Relaxed structures: Co2Pt2NiAl

In Co2Pt2NiAl, every Ni atom was replaced by Cu or Ir. Each began in the structure of Co2Pt2NiAl, and the atoms and the lattice relaxed within its symmetry.

Co2Pt2NiAl (P4mm), spin-polarized, relaxed in OFR2 (VASP):
{"group": "P4mm", "cell": {"a": 2.693, "c": 10.27}, "sites": [["Al", "1b", 0.5, 0.5, 0.5009], ["Co", "1a", 0, 0, 0.0008], ["Co", "1a", 0, 0, 0.6504], ["Ni", "1a", 0, 0, 0.3516], ["Pt", "1b", 0.5, 0.5, 0.1729], ["Pt", "1b", 0.5, 0.5, 0.8235]]}

Co2Pt2CuAl (P4mm), spin-polarized, relaxed in PBEsol (our DFT code):
{"group": "P4mm", "cell": {"a": 2.722, "c": 10.215}, "sites": [["Al", "1b", 0.5, 0.5, 0.5098], ["Co", "1a", 0, 0, 0.6511], ["Co", "1a", 0, 0, 0.9987], ["Cu", "1a", 0, 0, 0.3463], ["Pt", "1b", 0.5, 0.5, 0.1695], ["Pt", "1b", 0.5, 0.5, 0.8247]]}

Co2Pt2CuAl (P4mm), spin-polarized, relaxed in OFR2 (VASP):
{"group": "P4mm", "cell": {"a": 2.729, "c": 10.196}, "sites": [["Al", "1b", 0.5, 0.5, 0.5097], ["Co", "1a", 0, 0, 0.6506], ["Co", "1a", 0, 0, 0.999], ["Cu", "1a", 0, 0, 0.3471], ["Pt", "1b", 0.5, 0.5, 0.1702], ["Pt", "1b", 0.5, 0.5, 0.8233]]}

Co2Pt2IrAl (P4mm), spin-polarized, relaxed in PBEsol (our DFT code):
{"group": "P4mm", "cell": {"a": 2.723, "c": 10.557}, "sites": [["Al", "1b", 0.5, 0.5, 0.5122], ["Co", "1a", 0, 0, 0.6583], ["Co", "1a", 0, 0, 0.9937], ["Ir", "1a", 0, 0, 0.3514], ["Pt", "1b", 0.5, 0.5, 0.1597], ["Pt", "1b", 0.5, 0.5, 0.8246]]}

Co2Pt2IrAl (P4mm), spin-polarized, relaxed in HSE06 (our DFT code):
{"group": "P4mm", "cell": {"a": 2.882, "c": 10.058}, "sites": [["Al", "1b", 0.5, 0.5, 0.5018], ["Co", "1a", 0, 0, 0.6596], ["Co", "1a", 0, 0, 0.9942], ["Ir", "1a", 0, 0, 0.3612], ["Pt", "1b", 0.5, 0.5, 0.164], ["Pt", "1b", 0.5, 0.5, 0.8193]]}

Co2Pt2IrAl (P4mm), held on the lattice of Co2Pt2NiAl, spin-polarized, relaxed in r2SCAN (our DFT code):
{"group": "P4mm", "cell": {"a": 2.708, "c": 10.416}, "sites": [["Al", "1b", 0.5, 0.5, 0.5122], ["Co", "1a", 0, 0, 0.655], ["Co", "1a", 0, 0, 0.9927], ["Ir", "1a", 0, 0, 0.3567], ["Pt", "1b", 0.5, 0.5, 0.1618], ["Pt", "1b", 0.5, 0.5, 0.8216]]}

Co2Pt2IrAl (P4mm), held on the lattice of Co2Pt2NiAl, spin-polarized, relaxed in PBEsol (our DFT code):
{"group": "P4mm", "cell": {"a": 2.691, "c": 10.252}, "sites": [["Al", "1b", 0.5, 0.5, 0.5147], ["Co", "1a", 0, 0, 0.6559], ["Co", "1a", 0, 0, 0.9926], ["Ir", "1a", 0, 0, 0.3534], ["Pt", "1b", 0.5, 0.5, 0.1596], ["Pt", "1b", 0.5, 0.5, 0.8238]]}

Co2Pt2IrAl (P4mm), held on the lattice of Co2Pt2NiAl, spin-polarized, relaxed in OFR2 (VASP):
{"group": "P4mm", "cell": {"a": 2.693, "c": 10.269}, "sites": [["Al", "1b", 0.5, 0.5, 0.5149], ["Co", "1a", 0, 0, 0.6553], ["Co", "1a", 0, 0, 0.9923], ["Ir", "1a", 0, 0, 0.3549], ["Pt", "1b", 0.5, 0.5, 0.1597], ["Pt", "1b", 0.5, 0.5, 0.8228]]}
